Computed properties of Ti3RuCN3 (R3m)

This crystal was built from Ti3NbCN3 (R3m; itself made from TiN by substitution) by replacing Nb by Ru.

How was it computed?
We optimised the atoms and lattice with plane-wave PBEsol, keeping the symmetry. We then ran the hybrid HSE06 on the result. For comparison we relaxed it with the machine-learned potential PET-MAD-S 1.6 and r2SCAN.

Computing times, on virtual CPUs of a shared AMD EPYC server
Method | k-points | One run
PBEsol | 15×15×15 | 2 min on 1 CPU
r2SCAN | 15×15×15 | 3.1 min on 1 CPU
HSE06 | 12×12×12 | 69 s on 16 CPUs
PET-MAD-S 1.6 | n/a | under 1 s on 1 CPU
One run is the wall time to compute the 8-atom cell from scratch, at fixed geometry with those k-points, plus any analysis of its bands, orbitals and charges, which differs between methods.

A machine-learned potential finds that this structure, once disturbed, distorts and gains at least 56 meV per atom. The formation energy's elemental references include diamond-cubic C. HSE06 tends to make a metal's bands too wide and its moments too large, so a GGA is often nearer to measurement. The density of states is a broadened average over interpolated bands, and can be 20% or more from the value at the Fermi level itself.

Where are the atoms?
The crystal is trigonal (R3m). Its primitive cell in fractional coordinates:
a, b, c = 3.023, 3.023, 9.915 Å; α, β, γ = 90°, 98.77°, 120°
C 0.7547 0.8774 0.6321
N 0.2636 0.6318 0.8954
N 0.25 0.125 0.375
N 0.7523 0.3762 0.1285
Ti 0.998 0.999 0.9969
Ti 0.0006 0.5003 0.501
Ti 0.4988 0.7494 0.2483
Ru 0.4819 0.241 0.7229

What does the calculation predict?
Property | PBEsol | HSE06 | PET-MAD-S 1.6 | r2SCAN
Formation energy (eV/atom) | −1.203 | n/a | −1.290 | −1.259
Volume per atom (Å³) | 9.66 | n/a | 9.97 | 9.90
Density of states at E_F (states/eV per atom) | 0.51 | 0.37 | n/a | 0.47
Highest phonon at Γ (cm⁻¹) | 705 | n/a | 647 | n/a

It has no band gap in PBEsol, and the states at the Fermi level are mainly Ti d and Ru d. It has none in HSE06 either.

What is known of its stability?
At 0 K, PBEsol finds it unstable against strain.